Relaxed structures: HfO2

Biaxial strain was applied to HfO2 in the (100) plane. Positive strain is tensile. The atoms and the rest of the lattice relaxed, so that the only stress is the imposed one.

HfO2 (P21/c), -0.5% biaxial strain in the (100) plane, relaxed in PBE (GPAW):
{"group": "P2_1/c", "cell": {"a": 5.187, "b": 5.191, "c": 5.316, "beta": 99.74}, "sites": [["Hf", "4e", 0.2761, 0.0417, 0.2069], ["O", "4e", 0.0688, 0.1681, 0.8451], ["O", "4e", 0.4491, 0.7428, 0.98]]}

HfO2 (P21/c), -1% biaxial strain in the (100) plane, relaxed in PBE (GPAW):
{"group": "P2_1/c", "cell": {"a": 5.206, "b": 5.165, "c": 5.289, "beta": 99.74}, "sites": [["Hf", "4e", 0.2759, 0.0411, 0.2065], ["O", "4e", 0.0695, 0.1663, 0.843], ["O", "4e", 0.4495, 0.7429, 0.9809]]}

HfO2 (P21/c), -1.5% biaxial strain in the (100) plane, relaxed in PBE (GPAW):
{"group": "P2_1/c", "cell": {"a": 5.225, "b": 5.139, "c": 5.263, "beta": 99.74}, "sites": [["Hf", "4e", 0.2757, 0.0406, 0.2061], ["O", "4e", 0.0706, 0.1638, 0.8404], ["O", "4e", 0.4498, 0.7429, 0.9819]]}

HfO2 (P21/c), -1.5% biaxial strain in the (100) plane, other dimensions held, relaxed in PBE (GPAW):
{"group": "P2_1/c", "cell": {"a": 5.165, "b": 5.139, "c": 5.263, "beta": 99.59}, "sites": [["Hf", "4e", 0.2766, 0.0409, 0.2065], ["O", "4e", 0.0731, 0.1594, 0.8373], ["O", "4e", 0.4475, 0.742, 0.9825]]}
